Relaxed structures: Al2AsSb

A uniaxial stress strained Al2AsSb along [11-20]. Positive strain is tensile. Indices refer to the conventional cell of the ordered crystal (R3m). On the cubic axes of the simpler crystal in which As and Sb aren't told apart, [11-20] is of the type <110>. The atoms and the rest of the lattice relaxed, so that the only stress is the imposed one.

Al2AsSb (R3m), +1% uniaxial strain along [11-20], relaxed in PBE (VASP):
{"group": "Cm", "cell": {"a": 7.305, "b": 4.273, "c": 7.318, "beta": 109.21}, "sites": [["Al", "2a", 0.0061, 0.5, 0.5161], ["Al", "2a", 0.4949, 0.5, 0.9842], ["As", "2a", 0.1249, 0.5, 0.8762], ["Sb", "2a", 0.1241, 0, 0.3734]]}

Al2AsSb (R3m), +2% uniaxial strain along [11-20], relaxed in PBE (VASP):
{"group": "Cm", "cell": {"a": 7.282, "b": 4.315, "c": 7.295, "beta": 108.97}, "sites": [["Al", "2a", 0.0067, 0.5, 0.5157], ["Al", "2a", 0.495, 0.5, 0.9839], ["As", "2a", 0.1244, 0.5, 0.8765], ["Sb", "2a", 0.1239, 0, 0.3739]]}

Al2AsSb (R3m), +3% uniaxial strain along [11-20], relaxed in PBE (VASP):
{"group": "Cm", "cell": {"a": 7.259, "b": 4.357, "c": 7.271, "beta": 108.73}, "sites": [["Al", "2a", 0.0073, 0.5, 0.5152], ["Al", "2a", 0.495, 0.5, 0.9837], ["As", "2a", 0.124, 0.5, 0.8767], ["Sb", "2a", 0.1237, 0, 0.3744]]}

Al2AsSb (R3m), +3% uniaxial strain along [11-20], other dimensions held, relaxed in PBE (VASP):
{"group": "Cm", "cell": {"a": 7.327, "b": 4.357, "c": 7.341, "beta": 109.43}, "sites": [["Al", "2a", 0.0069, 0.5, 0.5152], ["Al", "2a", 0.4953, 0.5, 0.984], ["As", "2a", 0.1244, 0.5, 0.8763], ["Sb", "2a", 0.1235, 0, 0.3746]]}
